Relaxed structures: TaVFe

In TaVFe, a fraction x of the V atoms was replaced by Ti. Every composition used one cell of 12 atoms with 4 of these sites, and the atoms and the lattice relaxed.

TaVFe (Imma), relaxed in r2SCAN:
{"group": "Imma", "cell": {"a": 4.847, "b": 5.034, "c": 6.703}, "sites": [["Fe", "4a", 0, 0, 0], ["Ta", "4e", 0, 0.25, 0.6268], ["V", "4c", 0.25, 0.25, 0.25]]}

TaVFe (Imma), relaxed in PBEsol:
{"group": "Imma", "cell": {"a": 4.805, "b": 4.994, "c": 6.706}, "sites": [["Fe", "4a", 0, 0, 0], ["Ta", "4e", 0, 0.25, 0.6269], ["V", "4c", 0.25, 0.25, 0.25]]}

TaVFe (Imma), relaxed in r2SCAN+rVV10:
{"group": "Imma", "cell": {"a": 4.833, "b": 5.019, "c": 6.689}, "sites": [["Fe", "4a", 0, 0, 0], ["Ta", "4e", 0, 0.25, 0.6269], ["V", "4c", 0.25, 0.25, 0.25]]}

TaVFe (Imma), relaxed in HSE06:
{"group": "Imma", "cell": {"a": 4.885, "b": 5.069, "c": 6.545}, "sites": [["Fe", "4a", 0, 0, 0], ["Ta", "4e", 0, 0.25, 0.627], ["V", "4c", 0.25, 0.25, 0.25]]}

TaVFe (Imma), relaxed in HISS (doubtful: it relaxed to a cell whose proportions differ from the given one's by over 8%):
{"group": "Imma", "cell": {"a": 5.052, "b": 5.105, "c": 6.253}, "sites": [["Fe", "4a", 0, 0, 0], ["Ta", "4e", 0, 0.25, 0.6294], ["V", "4c", 0.25, 0.25, 0.25]]}

Ta4TiV3Fe4 (P2/m), relaxed in PBEsol:
{"group": "P2/m", "cell": {"a": 4.891, "b": 5.01, "c": 6.672, "beta": 90.01}, "sites": [["Fe", "4o", 0.2545, 0.2484, 0.2529], ["Ta", "2m", 0.2519, 0, 0.8772], ["Ta", "2n", 0.2508, 0.5, 0.6185], ["Ti", "1b", 0, 0.5, 0], ["V", "1c", 0, 0, 0.5], ["V", "1e", 0.5, 0.5, 0], ["V", "1g", 0.5, 0, 0.5]]}

Ta2TiVFe2 (C2/m), relaxed in r2SCAN:
{"group": "C2/m", "cell": {"a": 8.321, "b": 5.063, "c": 5.05, "beta": 127.28}, "sites": [["Fe", "4e", 0.25, 0.25, 0], ["Ta", "4i", 0.1162, 0.5, 0.3659], ["Ti", "2c", 0, 0, 0.5], ["V", "2a", 0, 0, 0]]}

Ta2TiVFe2 (C2/m), relaxed in PBEsol:
{"group": "C2/m", "cell": {"a": 8.296, "b": 5.026, "c": 4.971, "beta": 126.71}, "sites": [["Fe", "4e", 0.25, 0.25, 0], ["Ta", "4i", 0.118, 0.5, 0.3671], ["Ti", "2c", 0, 0, 0.5], ["V", "2a", 0, 0, 0]]}

Ta2TiVFe2 (C2/m), relaxed in r2SCAN+rVV10:
{"group": "C2/m", "cell": {"a": 8.302, "b": 5.048, "c": 5.031, "beta": 127.21}, "sites": [["Fe", "4e", 0.25, 0.25, 0], ["Ta", "4i", 0.1165, 0.5, 0.3661], ["Ti", "2c", 0, 0, 0.5], ["V", "2a", 0, 0, 0]]}

Ta2TiVFe2 (C2/m), relaxed in HSE06:
{"group": "C2/m", "cell": {"a": 8.21, "b": 5.091, "c": 5.154, "beta": 128.53}, "sites": [["Fe", "4e", 0.25, 0.25, 0], ["Ta", "4i", 0.1105, 0.5, 0.3595], ["Ti", "2a", 0, 0, 0], ["V", "2c", 0, 0, 0.5]]}

Ta2TiVFe2 (C2/m), relaxed in HISS:
{"group": "C2/m", "cell": {"a": 8.105, "b": 5.08, "c": 5.205, "beta": 128.28}, "sites": [["Fe", "4e", 0.25, 0.25, 0], ["Ta", "4i", 0.1074, 0.5, 0.3536], ["Ti", "2a", 0, 0, 0], ["V", "2c", 0, 0, 0.5]]}

Ta4Ti3VFe4 (P2/m), spin-polarized, relaxed in PBEsol:
{"group": "P2/m", "cell": {"a": 5.073, "b": 5.007, "c": 6.671, "beta": 90.07}, "sites": [["Fe", "4o", 0.2551, 0.2521, 0.2535], ["Ta", "2m", 0.2523, 0, 0.6139], ["Ta", "2n", 0.2513, 0.5, 0.881], ["Ti", "1a", 0, 0, 0], ["Ti", "1d", 0.5, 0, 0], ["Ti", "1f", 0, 0.5, 0.5], ["V", "1h", 0.5, 0.5, 0.5]]}

TaTiFe (Imma), spin-polarized, relaxed in r2SCAN:
{"group": "Imma", "cell": {"a": 4.971, "b": 5.209, "c": 6.966}, "sites": [["Fe", "4d", 0.25, 0.25, 0.75], ["Ta", "4e", 0, 0.25, 0.3783], ["Ti", "4a", 0, 0, 0]]}

TaTiFe (Imma), spin-polarized, relaxed in PBEsol:
{"group": "Imma", "cell": {"a": 5.015, "b": 5.144, "c": 6.683}, "sites": [["Fe", "4d", 0.25, 0.25, 0.75], ["Ta", "4e", 0, 0.25, 0.3848], ["Ti", "4a", 0, 0, 0]]}

TaTiFe (Imma), spin-polarized, relaxed in r2SCAN+rVV10:
{"group": "Imma", "cell": {"a": 4.959, "b": 5.193, "c": 6.939}, "sites": [["Fe", "4d", 0.25, 0.25, 0.75], ["Ta", "4e", 0, 0.25, 0.3785], ["Ti", "4a", 0, 0, 0]]}
